Relaxed structures: NbSe2

Hydrostatic pressure was applied to NbSe2. The atoms and the lattice relaxed at each pressure.

NbSe2 (P-3m1), relaxed in rVV10 (our DFT code):
{"group": "P-3m1", "cell": {"a": 3.525, "c": 6.326}, "sites": [["Nb", "1a", 0, 0, 0], ["Se", "2d", "1/3", "2/3", 0.734]]}

NbSe2 (P-3m1), at 2 GPa, relaxed in rVV10 (our DFT code):
{"group": "P-3m1", "cell": {"a": 3.492, "c": 6.176}, "sites": [["Nb", "1a", 0, 0, 0], ["Se", "2d", "1/3", "2/3", 0.7267]]}

NbSe2 (P-3m1), at 2 GPa, relaxed in BEEF-vdW (VASP):
{"group": "P-3m1", "cell": {"a": 3.459, "c": 6.301}, "sites": [["Nb", "1a", 0, 0, 0], ["Se", "2d", "1/3", "2/3", 0.7326]]}

NbSe2 (P-3m1), at 2 GPa, relaxed in r2SCAN+D3(BJ) (VASP):
{"group": "P-3m1", "cell": {"a": 3.452, "c": 6.084}, "sites": [["Nb", "1a", 0, 0, 0], ["Se", "2d", "1/3", "2/3", 0.7287]]}

NbSe2 (P-3m1), at 2 GPa, relaxed in HSE06+D3(BJ) (our DFT code):
{"group": "P-3m1", "cell": {"a": 3.366, "c": 5.9}, "sites": [["Nb", "1a", 0, 0, 0], ["Se", "2d", "1/3", "2/3", 0.7175]]}

NbSe2 (P-3m1), at 2 GPa, relaxed in LDA (SIESTA):
{"group": "P-3m1", "cell": {"a": 3.4, "c": 5.987}, "sites": [["Nb", "1a", 0, 0, 0], ["Se", "2d", "1/3", "2/3", 0.7194]]}

NbSe2 (P-3m1), at 4 GPa, relaxed in rVV10 (our DFT code):
{"group": "P-3m1", "cell": {"a": 3.464, "c": 6.078}, "sites": [["Nb", "1a", 0, 0, 0], ["Se", "2d", "1/3", "2/3", 0.7217]]}

NbSe2 (P-3m1), at 4 GPa, relaxed in BEEF-vdW (VASP):
{"group": "P-3m1", "cell": {"a": 3.432, "c": 6.164}, "sites": [["Nb", "1a", 0, 0, 0], ["Se", "2d", "1/3", "2/3", 0.7261]]}

NbSe2 (P-3m1), at 4 GPa, relaxed in r2SCAN+D3(BJ) (VASP):
{"group": "P-3m1", "cell": {"a": 3.425, "c": 5.979}, "sites": [["Nb", "1a", 0, 0, 0], ["Se", "2d", "1/3", "2/3", 0.7232]]}

NbSe2 (P-3m1), at 4 GPa, relaxed in HSE06+D3(BJ) (our DFT code):
{"group": "P-3m1", "cell": {"a": 3.345, "c": 5.829}, "sites": [["Nb", "1a", 0, 0, 0], ["Se", "2d", "1/3", "2/3", 0.7138]]}

NbSe2 (P-3m1), at 4 GPa, relaxed in LDA (SIESTA):
{"group": "P-3m1", "cell": {"a": 3.377, "c": 5.913}, "sites": [["Nb", "1a", 0, 0, 0], ["Se", "2d", "1/3", "2/3", 0.7155]]}

NbSe2 (P-3m1), at 8 GPa, relaxed in rVV10 (our DFT code):
{"group": "P-3m1", "cell": {"a": 3.415, "c": 5.948}, "sites": [["Nb", "1a", 0, 0, 0], ["Se", "2d", "1/3", "2/3", 0.7146]]}

NbSe2 (P-3m1), at 8 GPa, relaxed in BEEF-vdW (VASP):
{"group": "P-3m1", "cell": {"a": 3.384, "c": 5.996}, "sites": [["Nb", "1a", 0, 0, 0], ["Se", "2d", "1/3", "2/3", 0.7176]]}

NbSe2 (P-3m1), at 8 GPa, relaxed in LDA (GPAW):
{"group": "P-3m1", "cell": {"a": 3.306, "c": 5.733}, "sites": [["Nb", "1a", 0, 0, 0], ["Se", "2d", "1/3", "2/3", 0.7079]]}

NbSe2 (P-3m1), at 8 GPa, relaxed in r2SCAN+D3(BJ) (VASP):
{"group": "P-3m1", "cell": {"a": 3.38, "c": 5.839}, "sites": [["Nb", "1a", 0, 0, 0], ["Se", "2d", "1/3", "2/3", 0.7156]]}

NbSe2 (P-3m1), at 8 GPa, relaxed in HSE06+D3(BJ) (our DFT code):
{"group": "P-3m1", "cell": {"a": 3.307, "c": 5.723}, "sites": [["Nb", "1a", 0, 0, 0], ["Se", "2d", "1/3", "2/3", 0.7079]]}
